Relaxed structures: CdMnO2

In CdMnO2, one Mn atom in 7 was replaced by Al or Bi. All runs used one cell of 28 atoms, in which the atoms and the lattice relaxed.

Al substituting for Mn in CdMnO2 (R-3m), 1 in 7, spin-polarized, not the ground state, relaxed in PBE (VASP):
{"group": "R-3", "cell": {"a": 8.568, "c": 16.223}, "sites": [["Al", "3a", 0, 0, 0], ["Cd", "3b", 0, 0, 0.5], ["Cd", "18f", 0.046, 0.2378, 0.1667], ["Mn", "18f", 0.0499, 0.2406, 0.6664], ["O", "6c", 0, 0, 0.2596], ["O", "18f", 0.0436, 0.2134, 0.9324], ["O", "18f", 0.0523, 0.2415, 0.408]]}

Bi substituting for Mn in CdMnO2 (R-3m), 1 in 7, spin-polarized, not the ground state, relaxed in PBE (VASP):
{"group": "R-3", "cell": {"a": 8.76, "c": 16.383}, "sites": [["Bi", "3a", 0, 0, 0], ["Cd", "3b", 0, 0, 0.5], ["Cd", "18f", 0.0549, 0.2432, 0.1683], ["Mn", "18f", 0.0407, 0.2291, 0.667], ["O", "6c", 0, 0, 0.2585], ["O", "18f", 0.0433, 0.2362, 0.4061], ["O", "18f", 0.0508, 0.2521, 0.9226]]}
